Crystal record: ZrTi2Ir2RhIn3 (Amm2)

This crystal was modelled from Zr3Ir2RhAl3 (P-62m) by replacing Al by In, then replacing 66.7% of the Zr by Ti in an ordered pattern.

r2SCAN: meta-GGA DFT (our DFT code), gave the structure
HSE06: hybrid DFT (our DFT code), relaxed for itself
PBEsol: plane-wave DFT (our DFT code), relaxed for itself
PET-MAD-S 1.6: machine-learned potential, relaxed for itself

Computing times, on virtual CPUs of a shared AMD EPYC server
Method | k-points | One run
r2SCAN (our DFT code) | 5×5×11 | 1.7 min on 1 CPU
r2SCAN (VASP) | 5×5×11 | not given
PBEsol (our DFT code) | 5×5×11 | 58 s on 1 CPU
rMS-RPBEl (VASP) | 5×5×11 | not given
r2SCAN+SOC (our DFT code) | 5×5×11 | 1.8 min on 2 CPUs
HSE06 (our DFT code) | 5×5×10 | 59 s on 8 CPUs
PET-MAD-S 1.6 | n/a | under 1 s on 1 CPU
PBEsol+DMFT (w2dynamics) | 10×6×6 | not given
One run is the wall time to compute the 9-atom cell from scratch, at fixed geometry with those k-points, plus any analysis of its bands, orbitals and charges, which differs between methods. DMFT's k-points and times are for primitive cells, which can have fewer atoms, and one run covers its bands and all the iterations of its loop.

HSE06 tends to make a metal's bands too wide and its moments too large, so a GGA is often nearer to measurement. The density of states is a broadened average over interpolated bands, and can be 20% or more from the value at the Fermi level itself. A review of the runs doubts the density of states, as the average over energy may be far from the value at the Fermi level itself, and can even change the other way.

The crystal is orthorhombic (Amm2). Its primitive cell in POSCAR format:
ZrTi2Ir2RhIn3
1.0
7.6997 -0.1078 0
-3.9432 6.6142 0
0 0 3.1275
In Ti Zr Rh Ir
3 2 1 1 2
Direct
0.9902 0.2806 0.5
0.2806 0.9902 0.5
0.7279 0.7279 0.5
0.9892 0.6024 0
0.6024 0.9892 0
0.3877 0.3877 0
0.0117 0.0117 0
0.6725 0.3378 0.5
0.3378 0.6725 0.5

At 0 K, PET-MAD-S 1.6 finds no imaginary vibration in a supercell of 36 atoms. Its r2SCAN energy of mixing from Zr3Ir2RhIn3 and Ti3Ir2RhIn3 in the P-62m structure is +13 meV/atom.

Method | Formation energy (eV/atom) | Volume per atom (Å³) | Bulk modulus (GPa) | Density of states within 0.4 eV of E_F (states/eV per atom)
r2SCAN | −0.642 | 17.55 | n/a | 0.47
HSE06 | −0.713 | 17.38 | n/a | 0.24
PBEsol | −0.559 | 17.16 | n/a | 0.58
PET-MAD-S 1.6 | −0.618 | 17.55 | 142 | n/a

It has no band gap in r2SCAN. It has none in HSE06 either. Dynamical mean-field theory (PBEsol+DMFT in w2dynamics; U = 4.5 eV and J = 0.67 eV on Rh d; U = 3.7 eV and J = 0.57 eV on Ti d) describes the paramagnet at 600 K. Such results depend on U and J. The paramagnet is a Fermi liquid. It has a mass enhancement of 1.1 and no large unscreened d moment.